Relaxed structures: HfIr3

Shear strain was applied to HfIr3 between [001] and [110]. The strain is the decrease of the right angle between them, in hundredths of a radian. Only the atoms relaxed in the strained cells.

HfIr3 (Pm-3m), relaxed in MS-B86bl (VASP):
{"group": "Pm-3m", "cell": {"a": 3.918}, "sites": [["Hf", "1a", 0, 0, 0], ["Ir", "3c", 0, 0.5, 0.5]]}

HfIr3 (Pm-3m), +0.75% shear strain between [001] and [110], relaxed in r2SCAN (our DFT code):
{"group": "C2/m", "cell": {"a": 5.575, "b": 5.575, "c": 3.942, "beta": 90.43}, "sites": [["Hf", "2a", 0, 0, 0], ["Ir", "2b", 0, 0.5, 0], ["Ir", "4f", 0.25, 0.25, 0.5]]}

HfIr3 (Pm-3m), +0.75% shear strain between [001] and [110], relaxed in PBEsol (our DFT code):
{"group": "C2/m", "cell": {"a": 5.549, "b": 5.548, "c": 3.923, "beta": 90.43}, "sites": [["Hf", "2a", 0, 0, 0], ["Ir", "2b", 0, 0.5, 0], ["Ir", "4f", 0.25, 0.25, 0.5]]}

HfIr3 (Pm-3m), +0.75% shear strain between [001] and [110], relaxed in AM05 (VASP):
{"group": "C2/m", "cell": {"a": 5.532, "b": 5.532, "c": 3.912, "beta": 90.43}, "sites": [["Hf", "2a", 0, 0, 0], ["Ir", "2b", 0, 0.5, 0], ["Ir", "4f", 0.25, 0.25, 0.5]]}

HfIr3 (Pm-3m), +0.75% shear strain between [001] and [110], relaxed in MS-B86bl (VASP):
{"group": "C2/m", "cell": {"a": 5.541, "b": 5.541, "c": 3.918, "beta": 90.43}, "sites": [["Hf", "2a", 0, 0, 0], ["Ir", "2b", 0, 0.5, 0], ["Ir", "4f", 0.25, 0.25, 0.5]]}

HfIr3 (Pm-3m), +0.75% shear strain between [001] and [110], relaxed in HSE06 (our DFT code):
{"group": "C2/m", "cell": {"a": 5.559, "b": 5.559, "c": 3.931, "beta": 90.43}, "sites": [["Hf", "2a", 0, 0, 0], ["Ir", "2b", 0, 0.5, 0], ["Ir", "4f", 0.25, 0.25, 0.5]]}

HfIr3 (Pm-3m), +0.75% shear strain between [001] and [110], relaxed in HISS (our DFT code):
{"group": "C2/m", "cell": {"a": 5.542, "b": 5.542, "c": 3.919, "beta": 90.43}, "sites": [["Hf", "2a", 0, 0, 0], ["Ir", "2b", 0, 0.5, 0], ["Ir", "4f", 0.25, 0.25, 0.5]]}

HfIr3 (Pm-3m), +1.5% shear strain between [001] and [110], relaxed in r2SCAN (our DFT code):
{"group": "C2/m", "cell": {"a": 5.575, "b": 5.575, "c": 3.942, "beta": 90.86}, "sites": [["Hf", "2a", 0, 0, 0], ["Ir", "2b", 0, 0.5, 0], ["Ir", "4f", 0.25, 0.25, 0.5]]}

HfIr3 (Pm-3m), +1.5% shear strain between [001] and [110], relaxed in PBEsol (our DFT code):
{"group": "C2/m", "cell": {"a": 5.549, "b": 5.548, "c": 3.923, "beta": 90.86}, "sites": [["Hf", "2a", 0, 0, 0], ["Ir", "2b", 0, 0.5, 0], ["Ir", "4f", 0.25, 0.25, 0.5]]}

HfIr3 (Pm-3m), +1.5% shear strain between [001] and [110], relaxed in AM05 (VASP):
{"group": "C2/m", "cell": {"a": 5.532, "b": 5.532, "c": 3.912, "beta": 90.86}, "sites": [["Hf", "2a", 0, 0, 0], ["Ir", "2b", 0, 0.5, 0], ["Ir", "4f", 0.25, 0.25, 0.5]]}

HfIr3 (Pm-3m), +1.5% shear strain between [001] and [110], relaxed in MS-B86bl (VASP):
{"group": "C2/m", "cell": {"a": 5.541, "b": 5.541, "c": 3.918, "beta": 90.86}, "sites": [["Hf", "2a", 0, 0, 0], ["Ir", "2b", 0, 0.5, 0], ["Ir", "4f", 0.25, 0.25, 0.5]]}

HfIr3 (Pm-3m), +1.5% shear strain between [001] and [110], relaxed in HSE06 (our DFT code):
{"group": "C2/m", "cell": {"a": 5.559, "b": 5.559, "c": 3.931, "beta": 90.86}, "sites": [["Hf", "2a", 0, 0, 0], ["Ir", "2b", 0, 0.5, 0], ["Ir", "4f", 0.25, 0.25, 0.5]]}

HfIr3 (Pm-3m), +1.5% shear strain between [001] and [110], relaxed in HISS (our DFT code):
{"group": "C2/m", "cell": {"a": 5.543, "b": 5.542, "c": 3.919, "beta": 90.86}, "sites": [["Hf", "2a", 0, 0, 0], ["Ir", "2b", 0, 0.5, 0], ["Ir", "4f", 0.25, 0.25, 0.5]]}

HfIr3 (Pm-3m), +2.25% shear strain between [001] and [110], relaxed in r2SCAN (our DFT code):
{"group": "C2/m", "cell": {"a": 5.575, "b": 5.575, "c": 3.942, "beta": 91.29}, "sites": [["Hf", "2a", 0, 0, 0], ["Ir", "2b", 0, 0.5, 0], ["Ir", "4f", 0.25, 0.25, 0.5]]}

HfIr3 (Pm-3m), +2.25% shear strain between [001] and [110], relaxed in PBEsol (our DFT code):
{"group": "C2/m", "cell": {"a": 5.549, "b": 5.548, "c": 3.924, "beta": 91.29}, "sites": [["Hf", "2a", 0, 0, 0], ["Ir", "2b", 0, 0.5, 0], ["Ir", "4f", 0.25, 0.25, 0.5]]}

HfIr3 (Pm-3m), +2.25% shear strain between [001] and [110], relaxed in AM05 (VASP):
{"group": "C2/m", "cell": {"a": 5.532, "b": 5.532, "c": 3.912, "beta": 91.29}, "sites": [["Hf", "2a", 0, 0, 0], ["Ir", "2b", 0, 0.5, 0], ["Ir", "4f", 0.25, 0.25, 0.5]]}

HfIr3 (Pm-3m), +2.25% shear strain between [001] and [110], relaxed in MS-B86bl (VASP):
{"group": "C2/m", "cell": {"a": 5.542, "b": 5.541, "c": 3.918, "beta": 91.29}, "sites": [["Hf", "2a", 0, 0, 0], ["Ir", "2b", 0, 0.5, 0], ["Ir", "4f", 0.25, 0.25, 0.5]]}

HfIr3 (Pm-3m), +2.25% shear strain between [001] and [110], relaxed in HSE06 (our DFT code):
{"group": "C2/m", "cell": {"a": 5.559, "b": 5.559, "c": 3.931, "beta": 91.29}, "sites": [["Hf", "2a", 0, 0, 0], ["Ir", "2b", 0, 0.5, 0], ["Ir", "4f", 0.25, 0.25, 0.5]]}

HfIr3 (Pm-3m), +2.25% shear strain between [001] and [110], relaxed in HISS (our DFT code):
{"group": "C2/m", "cell": {"a": 5.543, "b": 5.542, "c": 3.919, "beta": 91.29}, "sites": [["Hf", "2a", 0, 0, 0], ["Ir", "2b", 0, 0.5, 0], ["Ir", "4f", 0.25, 0.25, 0.5]]}
